Relaxed structures: TiCo2

In TiCo2, one Co atom in 16 was replaced by Si, Cd or Sb. All runs used one cell of 24 atoms, in which the atoms and the lattice relaxed.

Si substituting for Co in TiCo2 (Fd-3m), 1 in 16, relaxed in PBEsol:
{"group": "R-3m", "cell": {"a": 9.343, "c": 11.223}, "sites": [["Co", "9d", 0, 0.5, 0.5], ["Co", "18f", 0, 0.2496, 0], ["Co", "18h", 0.0846, 0.1693, 0.6649], ["Si", "3b", 0, 0, 0.5], ["Ti", "6c", 0, 0, 0.1254], ["Ti", "18h", 0.0039, 0.5019, 0.8744]]}

Cd substituting for Co in TiCo2 (Fd-3m), 1 in 16, spin-polarized, relaxed in PBEsol:
{"group": "R-3m", "cell": {"a": 9.366, "c": 11.525}, "sites": [["Cd", "3a", 0, 0, 0], ["Co", "9e", 0, 0.5, 0], ["Co", "18g", 0, 0.2507, 0.5], ["Co", "18h", 0.0841, 0.1683, 0.1773], ["Ti", "6c", 0, 0, 0.3805], ["Ti", "18h", 0.0126, 0.5063, 0.3751]]}

Sb substituting for Co in TiCo2 (Fd-3m), 1 in 16, relaxed in PBEsol:
{"group": "R-3m", "cell": {"a": 9.407, "c": 11.453}, "sites": [["Co", "9d", 0, 0.5, 0.5], ["Co", "18f", 0, 0.2495, 0], ["Co", "18h", 0.0855, 0.171, 0.6749], ["Sb", "3b", 0, 0, 0.5], ["Ti", "6c", 0, 0, 0.1218], ["Ti", "18h", 0.0128, 0.5064, 0.8747]]}
